Relaxed structures from a DFT study of Al on Hf's site in HfO2 (P21/c)

They can include metastable forms, forms that only their symmetry keeps from distorting, and reference structures, such as a clean host or a free molecule. Many lattices were held, and may come from another functional.

A supercell with the defect (1 Al, 23 Hf and 48 O atoms, charge -1), relaxed in r2SCAN:
72
Lattice="5.95 -5.1583 -5.2013 5.95 5.1583 -5.2013 9.3195 0 5.1823" pbc="T T T"
Al 12.919 0.126 -8.705
O 11.316 1.236 -8.016
O 11.767 -1.319 -7.678
O 13.535 0.819 -7.019
O 8.451 0.893 -6.996
Hf 10.174 -0.227 -6.738
Hf 15.246 -0.224 -6.73
Hf 7.247 -2.841 -6.274
Hf 7.276 2.392 -6.277
O 8.956 -1.724 -5.987
O 14.08 -1.726 -6
O 8.985 3.453 -5.999
O 10.799 1.249 -5.364
O 15.878 1.251 -5.322
O 11.258 -1.271 -5.089
O 6.187 -1.2 -5.091
O 16.391 -1.248 -5.093
O 6.215 4.102 -5
O 7.893 -3.55 -4.378
O 8.009 1.717 -4.397
O 13.098 1.694 -4.428
Hf 9.619 -2.424 -4.129
Hf 14.822 -2.365 -4.131
Hf 9.71 2.823 -4.118
Hf 14.796 2.8 -4.125
Hf 6.828 0.231 -3.687
Hf 11.911 0.202 -3.71
Hf 17.012 0.225 -3.688
O 8.523 -0.88 -3.407
O 13.631 -0.875 -3.413
O 18.709 -0.885 -3.394
O 8.525 4.278 -3.39
O 10.341 -3.844 -2.727
O 5.279 1.34 -2.716
O 10.361 1.322 -2.749
O 15.453 1.331 -2.727
O 5.771 -1.356 -2.494
O 10.833 -1.337 -2.5
O 15.928 -1.334 -2.496
O 10.861 3.825 -2.497
O 12.64 -4.29 -1.821
O 2.507 0.864 -1.814
O 7.575 0.86 -1.793
O 12.677 0.891 -1.839
Hf 4.211 -0.228 -1.531
Hf 9.292 -0.218 -1.532
Hf 14.375 -0.211 -1.527
Hf 6.427 -2.84 -1.137
Hf 11.494 -2.788 -1.092
Hf 6.403 2.37 -1.079
Hf 11.531 2.371 -1.092
O 8.126 -1.732 -0.827
O 13.152 -1.647 -0.805
O 13.243 3.475 -0.808
O 14.869 -3.724 -0.33
O 9.964 1.258 -0.156
O 4.834 1.246 -0.118
O 15.028 1.312 -0.137
O 5.341 -1.255 0.102
O 10.409 -1.248 0.11
O 12.236 -3.45 0.789
O 7.155 1.708 0.799
O 12.282 1.72 0.772
Hf 13.999 -2.419 1.047
Hf 14.011 2.87 1.067
Hf 5.975 0.216 1.504
Hf 11.117 0.219 1.481
O 7.685 -0.865 1.784
O 12.797 -0.891 1.784
O 9.542 1.306 2.41
O 9.996 -1.326 2.718
Hf 8.452 -0.164 3.687

A supercell with the defect (1 Al, 47 Hf and 96 O atoms, charge -1), relaxed in r2SCAN:
144
Lattice="-4.2297 10.3166 -5.1886 -4.2297 -10.3166 -5.1886 -6.8102 0 10.3962" pbc="T T T"
Al -7.44 0.121 -8.675
O -9.035 1.242 -7.986
O -8.577 -1.317 -7.67
O -6.827 -4.283 -6.98
O -6.824 0.815 -6.981
Hf -10.163 -0.208 -6.736
Hf -7.992 -2.786 -6.267
Hf -7.974 2.326 -6.315
O -6.271 -1.731 -5.973
O -6.272 3.422 -6.009
O -4.635 -8.906 -5.48
O -4.48 -3.902 -5.294
O -9.555 1.263 -5.334
O -4.473 1.254 -5.299
O -4.467 6.447 -5.3
O -9.067 -1.243 -5.076
O -7.261 -3.438 -4.364
O -7.263 1.716 -4.388
O -7.242 6.896 -4.367
Hf -5.505 -7.579 -4.12
Hf -10.633 -2.37 -4.112
Hf -5.543 -2.367 -4.096
Hf -5.552 2.795 -4.111
Hf -5.486 8.018 -4.104
Hf -8.41 -4.955 -3.662
Hf -3.351 -4.947 -3.672
Hf -8.426 0.218 -3.673
Hf -3.34 0.217 -3.668
Hf -8.421 5.391 -3.675
Hf -3.342 5.387 -3.669
O -6.708 -6.033 -3.389
O -11.8 -0.875 -3.394
O -6.714 -0.857 -3.393
O -6.715 4.302 -3.404
O -9.994 -3.834 -2.696
O -4.9 -3.837 -2.694
O -9.993 1.328 -2.711
O -4.924 1.333 -2.706
O -4.905 6.503 -2.701
O -4.414 -6.516 -2.481
O -9.497 -1.334 -2.476
O -4.412 -1.332 -2.472
O -9.506 3.83 -2.469
O -4.418 3.837 -2.482
O -7.69 -4.302 -1.77
O -2.604 -4.306 -1.774
O -12.774 0.855 -1.795
O -7.701 0.859 -1.775
O -2.636 0.852 -1.788
O -7.693 6.016 -1.779
Hf -5.967 -5.383 -1.514
Hf -11.067 -0.22 -1.509
Hf -5.979 -0.213 -1.506
Hf -5.976 4.949 -1.511
Hf -8.865 -2.801 -1.065
Hf -3.744 -2.788 -1.056
Hf -8.874 2.368 -1.062
Hf -3.771 2.372 -1.071
Hf -8.855 7.519 -1.067
O -7.151 -6.865 -0.792
O -12.223 -1.719 -0.79
O -7.146 -1.723 -0.797
O -2.02 -1.713 -0.804
O -7.156 3.445 -0.8
O -2.105 3.491 -0.795
O -7.132 8.599 -0.812
O -10.428 -3.912 -0.096
O -5.326 -3.899 -0.102
O -10.438 1.239 -0.1
O -5.347 1.254 -0.104
O -10.428 6.396 -0.096
O -5.328 6.409 -0.107
O -9.933 -6.41 0.123
O -4.838 -6.4 0.114
O -9.928 -1.253 0.127
O -4.84 -1.245 0.12
O -9.968 3.883 0.134
O -4.859 3.911 0.12
O -8.107 -8.609 0.799
O -13.215 -3.431 0.828
O -8.123 -3.448 0.829
O -8.128 1.718 0.82
O -3.045 1.724 0.813
O -8.124 6.867 0.816
O -13.325 1.599 0.851
Hf -6.396 -7.514 1.078
Hf -6.405 -2.37 1.09
Hf -11.517 -2.34 1.112
Hf -11.605 2.724 1.098
Hf -6.413 2.798 1.088
Hf -9.301 -4.95 1.537
Hf -9.295 0.214 1.526
Hf -4.197 0.22 1.521
Hf -9.317 5.359 1.526
O -7.587 -6.038 1.815
O -12.691 -0.874 1.83
O -7.575 -0.86 1.796
O -2.488 -0.865 1.795
O -12.685 4.28 1.816
O -7.59 4.299 1.799
O -10.856 -3.826 2.503
O -5.77 -3.834 2.498
O -10.859 1.313 2.5
O -5.763 1.326 2.488
O -10.868 6.485 2.499
O -10.38 -6.503 2.724
O -10.357 -1.332 2.723
O -5.273 -1.33 2.718
O -10.38 3.82 2.725
O -5.282 3.829 2.715
O -10.362 8.987 2.732
O -8.562 -4.316 3.432
O -8.555 0.86 3.418
O -3.436 0.876 3.393
O -8.569 6.033 3.418
Hf -11.932 -5.382 3.701
Hf -6.852 -5.401 3.706
Hf -11.925 -0.227 3.696
Hf -6.84 -0.22 3.684
Hf -11.922 4.948 3.696
Hf -6.846 4.953 3.684
Hf -9.759 -8.011 4.145
Hf -9.725 -2.801 4.13
Hf -9.727 2.367 4.122
Hf -4.625 2.361 4.111
Hf -9.719 7.554 4.138
O -8.042 -6.904 4.427
O -8.004 -1.728 4.393
O -8.009 3.442 4.391
O -6.188 1.25 5.069
O -10.795 -6.387 5.321
O -10.783 -1.255 5.327
O -5.705 -1.257 5.314
O -10.798 3.927 5.32
O -10.769 9.236 5.392
O -8.986 -3.444 6.023
O -8.987 1.728 6.015
Hf -7.274 -2.357 6.295
Hf -7.265 2.796 6.281
Hf -5.049 0.214 6.701
O -8.433 -0.852 6.989
O -8.439 4.302 6.988
O -6.605 1.307 7.635
Hf -7.683 -0.174 8.906

A supercell with the defect (1 Al, 23 Hf and 48 O atoms, charge -1), relaxed in HSE06:
72
Lattice="5.9533 -5.1465 -5.1997 5.9533 5.1465 -5.1997 9.3196 0 5.1751" pbc="T T T"
Al 12.932 0.131 -8.706
O 11.325 1.232 -8.009
O 11.756 -1.326 -7.668
O 13.548 0.826 -7.027
O 8.462 0.897 -7.004
Hf 10.178 -0.23 -6.736
Hf 15.249 -0.226 -6.73
Hf 7.253 -2.836 -6.269
Hf 7.283 2.383 -6.272
O 8.954 -1.713 -5.973
O 14.076 -1.714 -5.987
O 8.983 3.451 -5.985
O 10.811 1.243 -5.362
O 15.891 1.247 -5.323
O 11.255 -1.273 -5.083
O 16.388 -1.25 -5.092
O 6.183 -1.201 -5.086
O 6.212 4.084 -4.995
O 7.903 -3.549 -4.388
O 8.021 1.698 -4.406
O 13.11 1.676 -4.438
Hf 9.626 -2.42 -4.129
Hf 14.825 -2.363 -4.133
Hf 9.712 2.812 -4.118
Hf 14.799 2.791 -4.127
Hf 6.834 0.227 -3.683
Hf 11.917 0.199 -3.707
Hf 17.02 0.221 -3.688
O 8.52 -0.892 -3.393
O 13.628 -0.888 -3.4
O 18.708 -0.896 -3.386
O 8.523 4.256 -3.379
O 10.351 -3.84 -2.728
O 5.288 1.328 -2.715
O 10.372 1.314 -2.749
O 15.465 1.323 -2.73
O 5.767 -1.355 -2.491
O 10.83 -1.336 -2.497
O 15.925 -1.332 -2.497
O 10.856 3.815 -2.495
O 12.65 -4.273 -1.833
O 2.515 0.869 -1.821
O 7.586 0.867 -1.805
O 12.688 0.896 -1.85
Hf 4.21 -0.231 -1.531
Hf 9.293 -0.221 -1.533
Hf 14.377 -0.214 -1.53
Hf 6.429 -2.836 -1.134
Hf 11.499 -2.785 -1.091
Hf 6.406 2.36 -1.076
Hf 11.535 2.363 -1.09
O 8.12 -1.72 -0.814
O 13.149 -1.637 -0.795
O 13.238 3.474 -0.797
O 14.878 -3.717 -0.336
O 9.973 1.253 -0.158
O 4.842 1.24 -0.118
O 15.039 1.308 -0.141
O 5.334 -1.257 0.105
O 10.403 -1.25 0.11
O 12.245 -3.456 0.775
O 7.164 1.689 0.787
O 12.291 1.702 0.76
Hf 14 -2.417 1.04
Hf 14.013 2.86 1.064
Hf 5.977 0.211 1.506
Hf 11.12 0.214 1.481
O 7.678 -0.878 1.795
O 12.791 -0.903 1.793
O 9.55 1.299 2.407
O 9.99 -1.325 2.716
Hf 8.451 -0.168 3.683

A supercell with the defect (1 Al, 23 Hf and 48 O atoms, charge -1), relaxed in PBEsol:
72
Lattice="5.9388 -5.1564 -5.1834 5.9388 5.1564 -5.1834 9.2859 0 5.1461" pbc="T T T"
Al 12.886 0.132 -8.68
O 11.282 1.24 -7.968
O 11.746 -1.321 -7.666
O 13.498 0.802 -6.977
O 8.425 0.873 -6.953
Hf 10.154 -0.232 -6.716
Hf 15.218 -0.231 -6.712
Hf 7.227 -2.847 -6.247
Hf 7.25 2.385 -6.248
O 8.945 -1.741 -5.983
O 14.056 -1.749 -6.006
O 8.972 3.431 -5.997
O 10.765 1.244 -5.334
O 15.831 1.245 -5.301
O 11.237 -1.27 -5.087
O 6.184 -1.209 -5.08
O 16.355 -1.248 -5.096
O 6.211 4.076 -5.002
O 7.98 1.731 -4.365
O 13.054 1.713 -4.399
O 7.877 -3.532 -4.349
Hf 9.605 -2.417 -4.118
Hf 14.789 -2.362 -4.129
Hf 9.692 2.823 -4.11
Hf 14.764 2.803 -4.123
Hf 6.805 0.232 -3.674
Hf 11.875 0.205 -3.703
Hf 16.96 0.229 -3.685
O 8.511 -0.861 -3.415
O 13.606 -0.856 -3.431
O 18.665 -0.869 -3.417
O 8.517 4.292 -3.398
O 10.312 -3.842 -2.712
O 5.258 1.341 -2.697
O 10.328 1.324 -2.732
O 15.403 1.333 -2.717
O 5.764 -1.358 -2.496
O 10.809 -1.343 -2.512
O 15.891 -1.338 -2.51
O 10.84 3.819 -2.506
O 12.598 -4.313 -1.805
O 2.494 0.844 -1.791
O 7.544 0.837 -1.774
O 12.63 0.862 -1.823
Hf 4.205 -0.234 -1.527
Hf 9.271 -0.226 -1.535
Hf 14.341 -0.221 -1.536
Hf 6.402 -2.844 -1.132
Hf 11.455 -2.797 -1.098
Hf 6.38 2.363 -1.079
Hf 11.49 2.361 -1.099
O 8.112 -1.751 -0.846
O 13.129 -1.677 -0.835
O 13.214 3.446 -0.839
O 14.831 -3.751 -0.316
O 9.926 1.251 -0.151
O 4.815 1.241 -0.111
O 14.975 1.294 -0.14
O 5.332 -1.255 0.087
O 10.387 -1.248 0.086
O 12.189 -3.431 0.791
O 7.123 1.727 0.808
O 12.234 1.734 0.772
Hf 13.959 -2.415 1.028
Hf 13.969 2.865 1.046
Hf 5.95 0.219 1.492
Hf 11.075 0.221 1.465
O 12.768 -0.872 1.742
O 7.671 -0.846 1.749
O 9.503 1.308 2.405
O 9.971 -1.329 2.679
Hf 8.428 -0.176 3.658
